Relaxed structures: Hf6Co4Cu5Au

A uniaxial stress strained Hf6Co4Cu5Au along [001]. Positive strain is tensile. Indices refer to the conventional cell of the ordered crystal (Amm2). On the hexagonal axes of the simpler crystal in which Cu and Au aren't told apart, [001] is of the type <11-20>. The atoms and the rest of the lattice relaxed, so that the only stress is the imposed one.

Hf6Co4Cu5Au (Amm2), relaxed in r2SCAN+rVV10:
{"group": "Amm2", "cell": {"a": 6.33, "b": 11.615, "c": 6.66}, "sites": [["Au", "2a", 0, 0, 0.2158], ["Co", "4d", 0, 0.1676, 0.5049], ["Co", "4e", 0.5, 0.166, 0.5001], ["Cu", "2b", 0.5, 0, 0.2224], ["Cu", "4d", 0, 0.1152, 0.881], ["Cu", "4e", 0.5, 0.1114, 0.8902], ["Hf", "4c", 0.2522, 0, 0.5893], ["Hf", "8f", 0.2517, 0.2093, 0.2077]]}

Hf6Co4Cu5Au (Amm2), relaxed in HSE06:
{"group": "Amm2", "cell": {"a": 6.147, "b": 11.946, "c": 6.859}, "sites": [["Au", "2b", 0.5, 0, 0.7838], ["Co", "4d", 0, 0.1668, 0.4986], ["Co", "4e", 0.5, 0.1671, 0.4958], ["Cu", "2a", 0, 0, 0.7761], ["Cu", "4d", 0, 0.1119, 0.1112], ["Cu", "4e", 0.5, 0.1143, 0.1176], ["Hf", "4c", 0.2479, 0, 0.4177], ["Hf", "8f", 0.2492, 0.2101, 0.7896]]}

Hf6Co4Cu5Au (Amm2), -0.8% uniaxial strain along [001], relaxed in r2SCAN:
{"group": "Amm2", "cell": {"a": 6.371, "b": 11.683, "c": 6.639}, "sites": [["Au", "2a", 0, 0, 0.2158], ["Co", "4d", 0, 0.1673, 0.5048], ["Co", "4e", 0.5, 0.1656, 0.5001], ["Cu", "2b", 0.5, 0, 0.2223], ["Cu", "4d", 0, 0.1158, 0.881], ["Cu", "4e", 0.5, 0.1118, 0.8901], ["Hf", "4c", 0.2522, 0, 0.5898], ["Hf", "8f", 0.2517, 0.2095, 0.2076]]}

Hf6Co4Cu5Au (Amm2), -0.8% uniaxial strain along [001], relaxed in PBEsol:
{"group": "Amm2", "cell": {"a": 6.386, "b": 11.583, "c": 6.562}, "sites": [["Au", "2a", 0, 0, 0.217], ["Co", "4d", 0, 0.1669, 0.504], ["Co", "4e", 0.5, 0.1649, 0.4996], ["Cu", "2b", 0.5, 0, 0.2235], ["Cu", "4d", 0, 0.1169, 0.8808], ["Cu", "4e", 0.5, 0.1129, 0.8895], ["Hf", "4c", 0.2519, 0, 0.5931], ["Hf", "8f", 0.2517, 0.2088, 0.2063]]}

Hf6Co4Cu5Au (Amm2), -0.8% uniaxial strain along [001], relaxed in r2SCAN+rVV10:
{"group": "Amm2", "cell": {"a": 6.352, "b": 11.637, "c": 6.606}, "sites": [["Au", "2b", 0.5, 0, 0.7841], ["Co", "4d", 0, 0.1654, 0.5], ["Co", "4e", 0.5, 0.1673, 0.4954], ["Cu", "2a", 0, 0, 0.7777], ["Cu", "4d", 0, 0.1118, 0.1098], ["Cu", "4e", 0.5, 0.1158, 0.119], ["Hf", "4c", 0.2478, 0, 0.4092], ["Hf", "8f", 0.2483, 0.2092, 0.7928]]}

Hf6Co4Cu5Au (Amm2), -0.8% uniaxial strain along [001], relaxed in HSE06:
{"group": "Amm2", "cell": {"a": 6.162, "b": 11.972, "c": 6.804}, "sites": [["Au", "2a", 0, 0, 0.2159], ["Co", "4d", 0, 0.1667, 0.5042], ["Co", "4e", 0.5, 0.1663, 0.5015], ["Cu", "2b", 0.5, 0, 0.2231], ["Cu", "4d", 0, 0.1149, 0.8824], ["Cu", "4e", 0.5, 0.1122, 0.889], ["Hf", "4c", 0.252, 0, 0.5838], ["Hf", "8f", 0.2508, 0.21, 0.2098]]}

Hf6Co4Cu5Au (Amm2), -1.6% uniaxial strain along [001], relaxed in r2SCAN:
{"group": "Amm2", "cell": {"a": 6.395, "b": 11.702, "c": 6.585}, "sites": [["Au", "2a", 0, 0, 0.2159], ["Co", "4d", 0, 0.1669, 0.5044], ["Co", "4e", 0.5, 0.1649, 0.4998], ["Cu", "2b", 0.5, 0, 0.2222], ["Cu", "4d", 0, 0.1166, 0.8811], ["Cu", "4e", 0.5, 0.1123, 0.8901], ["Hf", "4c", 0.2522, 0, 0.5916], ["Hf", "8f", 0.2517, 0.2094, 0.207]]}

Hf6Co4Cu5Au (Amm2), -1.6% uniaxial strain along [001], relaxed in PBEsol:
{"group": "Amm2", "cell": {"a": 6.407, "b": 11.61, "c": 6.509}, "sites": [["Au", "2a", 0, 0, 0.217], ["Co", "4d", 0, 0.1666, 0.5035], ["Co", "4e", 0.5, 0.1644, 0.4994], ["Cu", "2b", 0.5, 0, 0.2234], ["Cu", "4d", 0, 0.1176, 0.8808], ["Cu", "4e", 0.5, 0.1133, 0.8895], ["Hf", "4c", 0.2519, 0, 0.5946], ["Hf", "8f", 0.2518, 0.2087, 0.2059]]}

Hf6Co4Cu5Au (Amm2), -1.6% uniaxial strain along [001], relaxed in r2SCAN+rVV10:
{"group": "Amm2", "cell": {"a": 6.375, "b": 11.66, "c": 6.553}, "sites": [["Au", "2a", 0, 0, 0.216], ["Co", "4d", 0, 0.167, 0.5042], ["Co", "4e", 0.5, 0.1649, 0.4998], ["Cu", "2b", 0.5, 0, 0.2223], ["Cu", "4d", 0, 0.1165, 0.881], ["Cu", "4e", 0.5, 0.1122, 0.8902], ["Hf", "4c", 0.2521, 0, 0.5923], ["Hf", "8f", 0.2518, 0.209, 0.2066]]}

Hf6Co4Cu5Au (Amm2), -1.6% uniaxial strain along [001], relaxed in HSE06:
{"group": "Amm2", "cell": {"a": 6.179, "b": 11.997, "c": 6.749}, "sites": [["Au", "2a", 0, 0, 0.2156], ["Co", "4d", 0, 0.1662, 0.5042], ["Co", "4e", 0.5, 0.1657, 0.5016], ["Cu", "2b", 0.5, 0, 0.2224], ["Cu", "4d", 0, 0.1155, 0.8824], ["Cu", "4e", 0.5, 0.1124, 0.8891], ["Hf", "4c", 0.2519, 0, 0.5853], ["Hf", "8f", 0.2507, 0.2099, 0.2092]]}

Hf6Co4Cu5Au (Amm2), -2.4% uniaxial strain along [001], relaxed in r2SCAN:
{"group": "Amm2", "cell": {"a": 6.42, "b": 11.724, "c": 6.532}, "sites": [["Au", "2a", 0, 0, 0.216], ["Co", "4d", 0, 0.1666, 0.5039], ["Co", "4e", 0.5, 0.1643, 0.4995], ["Cu", "2b", 0.5, 0, 0.2223], ["Cu", "4d", 0, 0.1174, 0.8811], ["Cu", "4e", 0.5, 0.1129, 0.8901], ["Hf", "4c", 0.2521, 0, 0.5936], ["Hf", "8f", 0.2517, 0.2092, 0.2064]]}

Hf6Co4Cu5Au (Amm2), -2.4% uniaxial strain along [001], relaxed in PBEsol:
{"group": "Amm2", "cell": {"a": 6.43, "b": 11.636, "c": 6.456}, "sites": [["Au", "2a", 0, 0, 0.2169], ["Co", "4d", 0, 0.1663, 0.5031], ["Co", "4e", 0.5, 0.1638, 0.4992], ["Cu", "2b", 0.5, 0, 0.2234], ["Cu", "4d", 0, 0.1184, 0.8809], ["Cu", "4e", 0.5, 0.1139, 0.8896], ["Hf", "4c", 0.2518, 0, 0.5963], ["Hf", "8f", 0.2518, 0.2086, 0.2054]]}

Hf6Co4Cu5Au (Amm2), -2.4% uniaxial strain along [001], relaxed in r2SCAN+rVV10:
{"group": "Amm2", "cell": {"a": 6.398, "b": 11.685, "c": 6.5}, "sites": [["Au", "2a", 0, 0, 0.2161], ["Co", "4d", 0, 0.1667, 0.5038], ["Co", "4e", 0.5, 0.1643, 0.4995], ["Cu", "2b", 0.5, 0, 0.2223], ["Cu", "4d", 0, 0.1173, 0.881], ["Cu", "4e", 0.5, 0.1128, 0.8902], ["Hf", "4c", 0.2521, 0, 0.5941], ["Hf", "8f", 0.2518, 0.2089, 0.2061]]}

Hf6Co4Cu5Au (Amm2), -2.4% uniaxial strain along [001], other dimensions held, relaxed in r2SCAN:
{"group": "Amm2", "cell": {"a": 6.349, "b": 11.662, "c": 6.532}, "sites": [["Au", "2a", 0, 0, 0.2156], ["Co", "4d", 0, 0.1666, 0.5039], ["Co", "4e", 0.5, 0.1644, 0.4996], ["Cu", "2b", 0.5, 0, 0.2219], ["Cu", "4d", 0, 0.1169, 0.8812], ["Cu", "4e", 0.5, 0.1125, 0.8904], ["Hf", "4c", 0.2521, 0, 0.5939], ["Hf", "8f", 0.2518, 0.2091, 0.2062]]}

Hf6Co4Cu5Au (Amm2), -2.4% uniaxial strain along [001], other dimensions held, relaxed in PBEsol:
{"group": "Amm2", "cell": {"a": 6.365, "b": 11.558, "c": 6.456}, "sites": [["Au", "2a", 0, 0, 0.2167], ["Co", "4d", 0, 0.1664, 0.5031], ["Co", "4e", 0.5, 0.1639, 0.4992], ["Cu", "2b", 0.5, 0, 0.223], ["Cu", "4d", 0, 0.1179, 0.8809], ["Cu", "4e", 0.5, 0.1134, 0.8899], ["Hf", "4c", 0.2518, 0, 0.5968], ["Hf", "8f", 0.2519, 0.2083, 0.2051]]}

Hf6Co4Cu5Au (Amm2), -2.4% uniaxial strain along [001], other dimensions held, relaxed in r2SCAN+rVV10:
{"group": "Amm2", "cell": {"a": 6.33, "b": 11.615, "c": 6.5}, "sites": [["Au", "2a", 0, 0, 0.2157], ["Co", "4d", 0, 0.1667, 0.5037], ["Co", "4e", 0.5, 0.1644, 0.4996], ["Cu", "2b", 0.5, 0, 0.2219], ["Cu", "4d", 0, 0.1169, 0.8811], ["Cu", "4e", 0.5, 0.1124, 0.8906], ["Hf", "4c", 0.252, 0, 0.5945], ["Hf", "8f", 0.2519, 0.2087, 0.2058]]}

Hf6Co4Cu5Au (Amm2), -2.4% uniaxial strain along [001], other dimensions held, relaxed in HSE06:
{"group": "Amm2", "cell": {"a": 6.146, "b": 11.947, "c": 6.695}, "sites": [["Au", "2a", 0, 0, 0.2151], ["Co", "4d", 0, 0.166, 0.504], ["Co", "4e", 0.5, 0.1654, 0.5014], ["Cu", "2b", 0.5, 0, 0.2219], ["Cu", "4d", 0, 0.1157, 0.8824], ["Cu", "4e", 0.5, 0.1124, 0.8896], ["Hf", "4c", 0.2519, 0, 0.5873], ["Hf", "8f", 0.2508, 0.2096, 0.2084]]}
